Computed properties of Zn4Pb3Se3Te4 (R3m)

This crystal was derived from Cd4Hg3Se3Te4 (R3m; itself made from CdTe by substitution) by replacing Cd by Zn, then replacing Hg by Pb.

How was it computed?
Structure relaxed by r2SCAN in the program VASP. Also run on that structure: the hybrid HSE06 (VASP). Relaxed separately: PBEsol (VASP) and the machine-learned potential PET-MAD-S 1.6.

Computing times, on virtual CPUs of a shared AMD EPYC server
Method | k-points | One run
r2SCAN (VASP) | 7×7×7 | 8 min on 16 CPUs
PBEsol (VASP) | 7×7×7 | 3.5 min on 12 CPUs
HSE06 (VASP) | 4×4×4 | 95 min on 16 CPUs
PET-MAD-S 1.6 | n/a | under 1 s on 1 CPU
One run is the wall time to compute the 14-atom cell from scratch, at fixed geometry with those k-points, plus any analysis of its bands, orbitals and charges, which differs between methods.

A machine-learned potential finds that this structure, once disturbed, distorts and gains at least 58 meV per atom. Spin-orbit coupling is left out of the properties listed below, though the crystal holds Pb and Te.

What does the calculation predict?
Property | Method and value
Band gap (eV) | r2SCAN gives 0.14, HSE06 gives 0.42, PBEsol gives 0.00
Formation energy (eV/atom) | r2SCAN gives −0.485, PBEsol gives −0.320, PET-MAD-S 1.6 gives −0.510
Volume per atom (Å³) | r2SCAN gives 31.87, PBEsol gives 30.86, PET-MAD-S 1.6 gives 32.01

What is known of its stability?
At 0 K, PET-MAD-S 1.6 finds it unstable, with imaginary vibration at the zone centre (down to 32i cm⁻¹).

Where are the atoms?
The crystal is trigonal (R3m). Its primitive cell in extended XYZ format, in Å:
14
Lattice="-2.101 -3.639 0 4.2019 0 0 -2.101 1.213 29.177" pbc="T T T"
Se 2.101 -1.213 12.275
Se 0 -2.426 20.811
Se -2.101 -1.213 24.017
Zn 0 -2.426 28.248
Zn 0 0 12.881
Zn -2.101 -1.213 21.443
Zn 0 0 24.608
Te 0 0 1.817
Te 0 -2.426 7.097
Te 0 0 15.65
Te 0 0 27.389
Pb 0 -2.426 3.588
Pb 2.101 -1.213 8.881
Pb 0 -2.426 17.418